Relaxed structures: InGa2PAs2

One point defect at a time was put into InGa2PAs2: Ga-on-P antisite; As-on-P antisite. The perfect cell has 30 atoms. Its lattice was held, and the atoms relaxed.

InGa2PAs2 (Imm2), relaxed in PBEsol (VASP):
{"group": "Imm2", "cell": {"a": 4.037, "b": 4.053, "c": 17.257}, "sites": [["As", "2b", 0, 0.5, 0.4095], ["As", "2b", 0, 0.5, 0.7479], ["Ga", "2a", 0, 0, 0.3293], ["Ga", "2a", 0, 0, 0.6669], ["In", "2a", 0, 0, 0.0041], ["P", "2b", 0, 0.5, 0.0922]]}

A neutral Ga-on-P antisite in InGa2PAs2 (Imm2), 30-atom cell, relaxed in PBEsol (VASP):
30
Lattice="-4.053 -8.073 0 8.1061 -4.0365 0 -2.0265 6.0548 8.6286" pbc="T T T"
In 0.015 -8.088 0.026
In 4.038 -8.058 0.026
In 0.007 -4.028 0.093
In 4.053 -4.037 0.059
In -0.007 -0.009 0.093
P -2.005 -8.045 1.589
P -2.048 -4.065 1.589
P 6.064 -4.132 1.601
P 2.042 -3.941 1.601
Ga 2.027 -8.073 1.708
Ga 2.056 -5.949 2.846
Ga 6.05 -2.124 2.846
Ga -2.027 -6.055 2.894
Ga -2.036 -2.077 2.896
Ga 2.036 -1.96 2.896
As 0.021 -6.023 4.264
As 4.053 -6.041 4.304
As 0 -2.018 4.279
As 4.053 -2.032 4.304
As -0.021 1.986 4.264
Ga -4.087 -4.059 5.65
Ga -0.01 -4.028 5.688
Ga 4.053 -4.037 5.712
Ga 0.01 -0.009 5.688
Ga 4.087 0.022 5.65
As -2.054 -4.048 7.033
As 2.054 0.011 7.033
As 2.012 -4.057 7.074
As -2.012 0.02 7.074
As -2.027 4.037 7.075

A neutral As-on-P antisite in InGa2PAs2 (Imm2), 30-atom cell, relaxed in PBEsol (VASP):
30
Lattice="-4.053 -8.073 0 8.1061 -4.0365 0 -2.0265 6.0548 8.6286" pbc="T T T"
In -0.053 -8.07 0.033
In 4.106 -8.076 0.033
In 0.014 -4.036 0.076
In 4.053 -4.037 0.069
In -0.014 -0.001 0.076
P -2.044 -8.063 1.592
As 2.027 -8.073 1.588
P 6.071 -4.065 1.593
P -2.009 -4.046 1.592
P 2.035 -4.008 1.593
Ga -2.027 -6.055 2.882
Ga 2.03 -5.992 2.913
Ga 6.076 -2.081 2.913
Ga -2.026 -2.037 2.881
Ga 2.026 -1.999 2.881
As 4.063 -6.053 4.288
As -0.004 -6.04 4.285
As 0 -2.018 4.279
As 4.043 -2.02 4.288
As 0.004 2.003 4.285
Ga -4.065 -4.046 5.676
Ga -0.009 -4.028 5.69
Ga 4.053 -4.037 5.685
Ga 0.009 -0.009 5.69
Ga 4.065 0.009 5.676
As 2.027 -4.052 7.059
As -2.042 -4.044 7.057
As -2.027 0.015 7.059
As 2.042 0.007 7.057
As -2.027 4.037 7.071
